Computed properties of PdRu3Ge2Si2 (Pm)

This crystal was modelled from PdNi3Ge2Si2 (Pm; itself made from NiSi by substitution) by replacing Ni by Ru.

How was it computed?
VASP relaxed the cell in PBE, with PBE PAW potentials (Si, Ge_d, Ru_pv, Pd), a 500 eV cutoff, Gaussian smearing of 0.1 eV. A copy was also relaxed with the machine-learned potential SevenNet-l3i5, r2SCAN (our DFT code) and PBEsol (our DFT code).

Computing times, on virtual CPUs of a shared Intel Xeon (Granite Rapids) server
Method | k-points | One run
PBE (VASP) | 7×11×7 | not given
PBEsol (our DFT code) | 7×11×7 | 3 min on 1 CPU
r2SCAN (our DFT code) | 7×11×7 | 1.9 min on 2 CPUs
SevenNet-l3i5 | n/a | under 1 s on 1 CPU
One run is the wall time to compute the 8-atom cell from scratch, at fixed geometry with those k-points, plus any analysis of its bands, orbitals and charges, which differs between methods.

The cell's proportions changed by 23% as it relaxed. The density of states is a broadened average over interpolated bands, and can be 20% or more from the value at the Fermi level itself.

Where are the atoms?
The crystal is monoclinic (Pm). Its primitive cell in fractional coordinates:
a, b, c = 5.826, 3.081, 6.529 Å; α, β, γ = 90°, 89.04°, 90°
Si 0.8045 0.5 0.55
Si 0.192 0 0.4379
Ru 0.5071 0 0.6882
Ru 0.4909 0.5 0.3131
Ru 0.9952 0.5 0.2144
Ge 0.3137 0.5 0.9508
Ge 0.6938 0 0.0597
Pd 0.0029 0 0.7861

What does the calculation predict?
Formation energy (eV/atom): PBE gives −0.440, SevenNet-l3i5 gives −0.459, r2SCAN gives −0.457, PBEsol gives −0.501
Volume per atom (Å³): PBE gives 14.65, SevenNet-l3i5 gives 14.77, r2SCAN gives 14.35, PBEsol gives 14.14
Bulk modulus (GPa): SevenNet-l3i5 gives 170
Density of states at E_F (states/eV per atom): PBE gives 0.44, r2SCAN gives 0.40, PBEsol gives 0.42

It has no band gap in PBE, and the states at the Fermi level are mainly Ru d.

What is known of its stability?
At 0 K, SevenNet-l3i5 finds no imaginary vibration in a supercell of 16 atoms.